Relaxed structures: YNiCuZn

Films of YNiCuZn with (11-20) faces were cut to different thicknesses. Each has the bulk's composition, and bare surfaces. The in-plane lattice was held at the bulk's, and all atoms relaxed.

The (11-20) surface of YNiCuZn (R3m), 4.1 Å film, relaxed in r2SCAN:
8
Lattice="6.5875 -0.0404 0 -1.3211 4.9401 0 0 0 15.0671" pbc="T T F"
Cu 4.451 0.386 6.447
Zn -0.643 2.577 6.367
Ni 0.796 4.492 6.749
Y 2.568 2.436 6.76
Ni 4.75 2.002 8.318
Y 5.201 4.886 8.307
Cu 0.497 2.876 8.62
Zn 3.311 0.087 8.7

The (11-20) surface of YNiCuZn (R3m), 4.1 Å film, relaxed in PBEsol:
8
Lattice="6.5202 0.0001 0 -1.2776 4.8774 0 0 0 15.0671" pbc="T T F"
Zn -0.627 2.535 6.372
Cu 4.428 0.393 6.451
Ni 0.798 4.469 6.726
Y 2.56 2.429 6.762
Ni 4.697 2.03 8.341
Y 5.182 4.868 8.305
Cu 0.529 2.832 8.616
Zn 3.272 0.096 8.695

The (11-20) surface of YNiCuZn (R3m), 6.2 Å film, relaxed in r2SCAN:
12
Lattice="6.5875 -0.0404 0 -1.3211 4.9401 0 0 0 17.1342" pbc="T T F"
Cu 4.52 0.405 6.497
Zn 5.803 2.584 6.519
Y 2.587 2.401 6.64
Ni 0.841 4.421 6.596
Y 0.015 0.041 8.567
Zn 3.323 0.003 8.567
Ni 4.6 2.098 8.567
Cu 0.571 2.891 8.567
Y 2.587 2.401 10.494
Ni 0.841 4.421 10.538
Cu 4.52 0.405 10.637
Zn 5.803 2.584 10.616

The (11-20) surface of YNiCuZn (R3m), 6.2 Å film, relaxed in PBEsol:
12
Lattice="6.5202 0.0001 0 -1.2776 4.8774 0 0 0 17.1342" pbc="T T F"
Cu 4.513 0.396 6.496
Zn 5.736 2.61 6.51
Ni 0.842 4.401 6.61
Y 2.566 2.372 6.651
Y 0.023 0.063 8.567
Ni 4.551 2.121 8.567
Cu 0.578 2.861 8.567
Zn 2.052 4.874 8.567
Y 2.566 2.372 10.483
Ni 0.842 4.401 10.524
Cu 4.513 0.396 10.639
Zn 5.736 2.61 10.624

The (11-20) surface of YNiCuZn (R3m), 8.3 Å film, relaxed in r2SCAN:
16
Lattice="6.5875 -0.0404 0 -1.3211 4.9401 0 0 0 19.2012" pbc="T T F"
Cu 4.49 0.414 6.521
Zn 5.864 2.547 6.483
Y 2.595 2.437 6.64
Ni 0.842 4.435 6.593
Ni 4.659 2.022 8.5
Y 0.003 0.004 8.568
Zn 3.223 0.046 8.62
Cu 0.576 2.897 8.58
Cu 4.53 0.407 10.621
Y 2.637 2.454 10.634
Zn 5.856 2.496 10.581
Ni 0.705 4.512 10.702
Ni 4.796 1.945 12.609
Y 5.228 4.887 12.562
Zn 3.231 0.098 12.718
Cu 0.536 2.904 12.68

The (11-20) surface of YNiCuZn (R3m), 8.3 Å film, relaxed in PBEsol:
16
Lattice="6.5202 0.0001 0 -1.2776 4.8774 0 0 0 19.2012" pbc="T T F"
Cu 4.474 0.411 6.528
Zn 5.808 2.56 6.482
Ni 0.835 4.416 6.603
Y 2.579 2.417 6.655
Ni 4.614 2.044 8.513
Y 0.005 0.011 8.563
Zn 3.205 0.057 8.617
Cu 0.596 2.859 8.584
Cu 4.495 0.42 10.617
Y 2.626 2.45 10.638
Zn 5.826 2.495 10.585
Ni 0.716 4.482 10.688
Y 5.2 4.855 12.547
Ni 4.734 1.978 12.599
Zn 3.186 0.122 12.719
Cu 0.575 2.85 12.673
